Relaxed structures: Ag2Ga3Al6

In Ag2Ga3Al6, one Ga atom in 12 (site 1 of 2) was replaced by Cd or Hg. All runs used one cell of 44 atoms, in which the atoms and the lattice relaxed.

Cd substituting for Ga (site 1 of 2) in Ag2Ga3Al6 (R-3m), 1 in 12, relaxed in r2SCAN:
{"group": "R-3m", "cell": {"a": 5.878, "c": 73.354}, "sites": [["Ag", "6c", 0, 0, 0.4552], ["Ag", "18h", 0, 0.5, 0.5448], ["Al", "6c", 0, 0, 0.0919], ["Al", "6c", 0, 0, 0.1816], ["Al", "6c", 0, 0, 0.3645], ["Al", "18h", 0.0002, 0.5001, 0.8184], ["Al", "18h", 0.0009, 0.5005, 0.0919], ["Al", "18h", 0.0058, 0.5029, 0.3651], ["Cd", "3a", 0, 0, 0], ["Ga", "6c", 0, 0, 0.2711], ["Ga", "9e", 0, 0.5, 0], ["Ga", "18h", 0.001, 0.5005, 0.2717]]}

Cd substituting for Ga (site 1 of 2) in Ag2Ga3Al6 (R-3m), 1 in 12, relaxed in PBEsol:
{"group": "R-3m", "cell": {"a": 5.896, "c": 72.926}, "sites": [["Ag", "6c", 0, 0, 0.4555], ["Ag", "18h", 0.0001, 0.5, 0.5446], ["Al", "6c", 0, 0, 0.0924], ["Al", "6c", 0, 0, 0.1817], ["Al", "6c", 0, 0, 0.3647], ["Al", "18h", 0.0002, 0.5001, 0.8183], ["Al", "18h", 0.0008, 0.5004, 0.0924], ["Al", "18h", 0.0055, 0.5027, 0.3652], ["Cd", "3a", 0, 0, 0], ["Ga", "6c", 0, 0, 0.2708], ["Ga", "9e", 0, 0.5, 0], ["Ga", "18h", 0.0007, 0.5003, 0.2713]]}

Hg substituting for Ga (site 1 of 2) in Ag2Ga3Al6 (R-3m), 1 in 12, relaxed in r2SCAN:
{"group": "R-3m", "cell": {"a": 5.888, "c": 73.205}, "sites": [["Ag", "6c", 0, 0, 0.4552], ["Ag", "18h", 0, 0.5, 0.4551], ["Al", "6c", 0, 0, 0.0918], ["Al", "6c", 0, 0, 0.1817], ["Al", "6c", 0, 0, 0.3645], ["Al", "18h", 0.0002, 0.5001, 0.8184], ["Al", "18h", 0.001, 0.5005, 0.0919], ["Al", "18h", 0.0076, 0.5038, 0.365], ["Ga", "6c", 0, 0, 0.2712], ["Ga", "9e", 0, 0.5, 0], ["Ga", "18h", 0.0007, 0.5003, 0.2718], ["Hg", "3a", 0, 0, 0]]}

Hg substituting for Ga (site 1 of 2) in Ag2Ga3Al6 (R-3m), 1 in 12, relaxed in PBEsol:
{"group": "R-3m", "cell": {"a": 5.902, "c": 72.837}, "sites": [["Ag", "6c", 0, 0, 0.4555], ["Ag", "18h", 0, 0.5, 0.5446], ["Al", "6c", 0, 0, 0.0924], ["Al", "6c", 0, 0, 0.1817], ["Al", "6c", 0, 0, 0.3647], ["Al", "18h", 0.0003, 0.5001, 0.8183], ["Al", "18h", 0.0008, 0.5004, 0.0925], ["Al", "18h", 0.0066, 0.5033, 0.3652], ["Ga", "6c", 0, 0, 0.2707], ["Ga", "9e", 0, 0.5, 0], ["Ga", "18h", 0.0006, 0.5003, 0.2713], ["Hg", "3a", 0, 0, 0]]}
